Computed properties of CaCdF4 (I41/amd)

This crystal was derived from CaZnF4 (I41/a) by replacing Zn by Cd.

Method
Structure relaxed by r2SCAN in our DFT code. Also run on that structure: the hybrid HSE06 (our DFT code). Relaxed separately: PBEsol (our DFT code).

Computing times, on virtual CPUs of a shared AMD EPYC server
Method | k-points | One run
r2SCAN (our DFT code) | 7×7×7 | 65 s on 1 CPU
PBEsol (our DFT code) | 7×7×7 | 52 s on 1 CPU
r2SCAN (our DFT code, second run) | 7×7×7 | 41 s on 1 CPU
DSH (VASP) | 4×4×4 | not given
HSE06 (our DFT code) | 3×3×3 | 50 s on 1 CPU
RPA@r2SCAN (VASP) | n/a | not given
HSE06+BSE (VASP) | 5×5×5 | not given
One run is the wall time to compute the 12-atom cell from scratch, at fixed geometry with those k-points, plus any analysis of its bands, orbitals and charges, which differs between methods. One run of DSH (VASP) leaves out the run for its permittivity. Semilocal runs correct the energies, forces and stresses of HSE06 (our DFT code) for a coarse k-mesh, and a single run's time leaves them out. The time of a method with +BSE in its name includes its semilocal bands and screening, but not the run whose gap it borrows. The RPA's time for a cell covers about twenty starts of its program, on the primitive cell and several k-meshes, which count as one run.

The HSE06 k-mesh is coarse, which can put its gap about 0.05 eV off.

Structure
The crystal is tetragonal (I41/amd). Its primitive cell in fractional coordinates:
a, b, c = 6.632, 6.632, 6.632 Å; α, β, γ = 131.8°, 131.8°, 70.54°
F 0.6239 0.625 0.4989
F 0.1261 0.625 0.0011
F 0.375 0.3761 0.5011
F 0.375 0.8739 0.9989
F 0.1261 0.125 0.5011
F 0.6239 0.125 0.9989
F 0.875 0.8739 0.4989
F 0.875 0.3761 0.0011
Ca 0.75 0.25 0.5
Ca 0 0 0
Cd 0.25 0.75 0.5
Cd 0.5 0.5 0

Ca has 8 F at 2.35 Å; Cd has 8 F at 2.34 Å.

Properties
Band gap (eV): r2SCAN gives 5.15, HSE06 gives 6.58, PBEsol gives 4.32
Formation energy (eV/atom): r2SCAN gives −3.368, PBEsol gives −3.061
Volume per atom (Å³): r2SCAN gives 13.24, PBEsol gives 13.16
Mean static permittivity: r2SCAN gives 7.6, PBEsol gives 8.5
Bulk modulus (GPa): PBEsol gives 97
Harmonic-mean electron mass (m_e): r2SCAN gives 0.533, HSE06 gives 0.534, PBEsol gives 0.518

In r2SCAN the gap is direct; the valence edge is mainly F p. The hybrid DSH in the program VASP disagrees on the band gap, giving 9.88 eV. AK13 in the program VASP disagrees on the harmonic-mean electron mass, giving 0.799 m_e. Excitons were added by the Bethe-Salpeter equation (HSE06+BSE, in VASP), on PBEsol bands moved rigidly to the gap of HSE06. In tests, such excitons' binding energies lay up to 35% above those of published calculations. The ions are held still. In a polar crystal their screening weakens the real binding, at times severalfold if it is well under 1 eV. The equation's k-mesh and limited bands can put its refractive index 5% off, or 10% near the absorption edge. HSE06's gap is often 1 to 3 eV too narrow in a wide-gap crystal, and about 1 eV in a thin film, which puts the excitons too low by as much, and an index up to 15% too high. In HSE06+BSE, the lowest direct exciton's binding energy is 1.10 eV and the mean refractive index at 589 nm is 1.59. The binding energy counts from the smallest direct gap, and that exciton is dark or weak.

Stability
At 0 K, r2SCAN finds no imaginary vibration at the zone centre, though the machine-learned potential SevenNet-0 finds it unstable, with imaginary vibration at the zone centre (down to 36i cm⁻¹). The RPA's numerical error is about 5 meV per atom in a crystal with a clear gap and 15 in one without, or at times three times that, so it doesn't resolve smaller differences. In RPA@r2SCAN (VASP), at the r2SCAN geometry, this crystal's formation energy from the elements is −3.272 eV/atom.